Relaxed structures: Hg3AsSe4I

Shear strain was applied to Hg3AsSe4I between [1-100] and [11-20]. The strain is the decrease of the right angle between them, in hundredths of a radian. Indices refer to the conventional cell of the ordered crystal (P63mc). Only the atoms relaxed in the strained cells.

Hg3AsSe4I (P63mc), +1.12% shear strain between [1-100] and [11-20], relaxed in PBE+D3(BJ) (VASP):
{"group": "P2_1", "cell": {"a": 7.77, "b": 9.756, "c": 7.808, "beta": 119.52}, "sites": [["As", "2a", 0, 0.2694, 0.0008], ["Hg", "2a", 0.0058, 0.7575, 0.5017], ["Hg", "2a", 0.4967, 0.7583, 0.9924], ["Hg", "2a", 0.4973, 0.7567, 0.5014], ["I", "2a", 0.3334, 0.4796, 0.6677], ["Se", "2a", 0.15, 0.131, 0.3004], ["Se", "2a", 0.1511, 0.1317, 0.8494], ["Se", "2a", 0.301, 0.6313, 0.1501], ["Se", "2a", 0.3333, 0.9, 0.6662]]}

Hg3AsSe4I (P63mc), +2.25% shear strain between [1-100] and [11-20], relaxed in PBE+D3(BJ) (VASP):
{"group": "P2_1", "cell": {"a": 7.732, "b": 9.756, "c": 7.808, "beta": 119.03}, "sites": [["As", "2a", 0, 0.7694, 0.9985], ["Hg", "2a", 0.0057, 0.7575, 0.5006], ["Hg", "2a", 0.4964, 0.7591, 0.9907], ["Hg", "2a", 0.4975, 0.7558, 0.5], ["I", "2a", 0.3334, 0.4796, 0.6687], ["Se", "2a", 0.1495, 0.1306, 0.2996], ["Se", "2a", 0.1517, 0.1321, 0.8492], ["Se", "2a", 0.301, 0.6312, 0.1498], ["Se", "2a", 0.3333, 0.9, 0.6658]]}

Hg3AsSe4I (P63mc), +3.38% shear strain between [1-100] and [11-20], relaxed in PBE+D3(BJ) (VASP):
{"group": "P2_1", "cell": {"a": 7.694, "b": 9.756, "c": 7.809, "beta": 118.54}, "sites": [["As", "2a", 0.0001, 0.7694, 0.9978], ["Hg", "2a", 0.0056, 0.7577, 0.4993], ["Hg", "2a", 0.4961, 0.7598, 0.9889], ["Hg", "2a", 0.4977, 0.7549, 0.4984], ["I", "2a", 0.3336, 0.4796, 0.6698], ["Se", "2a", 0.1491, 0.1304, 0.299], ["Se", "2a", 0.1523, 0.1325, 0.8491], ["Se", "2a", 0.301, 0.6311, 0.1493], ["Se", "2a", 0.3332, 0.9, 0.6653]]}
